Computed properties of SnPb4S2Te3 (Cm)

This crystal was built from SnGe4S2Te3 (Cm; itself made from GeTe by substitution) by replacing Ge by Pb.

Method
Structure relaxed by PBEsol in our DFT code. Also run on that structure: the hybrid HSE06 (VASP). Relaxed separately: the machine-learned potential SevenNet-0 and r2SCAN (our DFT code).

Computing times, on virtual CPUs of a shared AMD EPYC server
Method | k-points | One run
PBEsol (our DFT code) | 8×8×2 | 98 s on 1 CPU
r2SCAN (our DFT code) | 8×8×2 | 88 s on 1 CPU
r2SCAN-L (VASP) | 8×8×2 | not given
N12-SX (VASP) | 5×5×1 | not given
HSE06 (VASP) | 5×5×1 | not given
SevenNet-0 | n/a | under 1 s on 1 CPU
One run is the wall time to compute the 10-atom cell from scratch, at fixed geometry with those k-points, plus any analysis of its bands, orbitals and charges, which differs between methods.

The relaxed crystal lies within 0.1 Å of the higher symmetry R3m. In a test of crystals so near a higher symmetry, about one in twenty had stopped over 1 meV per atom short of its minimum. Spin-orbit coupling is left out of the properties listed below, though the crystal holds Pb and Te. The formation energy's elemental references include the S8 molecule.

Structure
The crystal is monoclinic, Cm (No. 8), with a = 7.582 Å, b = 4.379 Å, c = 18.033 Å, β = 98.1°. Its sites are S 2a (0.689, 0, 0.1122), 2a (0.082, 0, 0.2918); Pb 2a (0.995, 0, 0.0238), 2a (0.388, 0, 0.2012), 2a (0.182, 0, 0.5862), 2a (0.588, 0, 0.8048); Sn 2a (0.779, 0, 0.3724); Te 2a (0.478, 0, 0.4766), 2a (0.884, 0, 0.6958), 2a (0.290, 0, 0.9141). Sn has 3 S at 2.88 to 2.92 and 3 Te at 3.13 to 3.15 Å.

Properties
Band gap (eV): PBEsol gives 0.28, HSE06 gives 0.66, r2SCAN gives 0.81
Formation energy (eV/atom): PBEsol gives −0.412, SevenNet-0 gives −0.440, r2SCAN gives −0.509
Volume per atom (Å³): PBEsol gives 29.64, SevenNet-0 gives 31.65, r2SCAN gives 31.42
Bulk modulus (GPa): SevenNet-0 gives 30, r2SCAN gives 32
Harmonic-mean electron mass (m_e): r2SCAN gives 0.200
Shear modulus (GPa): SevenNet-0 gives 10, r2SCAN gives 19

The PBEsol gap is so narrow that the bands may be crossed or inverted.

Stability
The polar vibrations of monochalcogenides of Ge, Sn or Pb are sensitive to the pseudopotential, the basis and, with a narrow gap or none, the k-mesh. Under one functional, two programs can differ on them by tens of cm⁻¹, and even on whether the cell is stable, so a difference between methods needn't come from the functional. At 0 K, PBEsol finds no imaginary vibration at the zone centre, though SevenNet-0 finds a vibration that is very soft or unstable.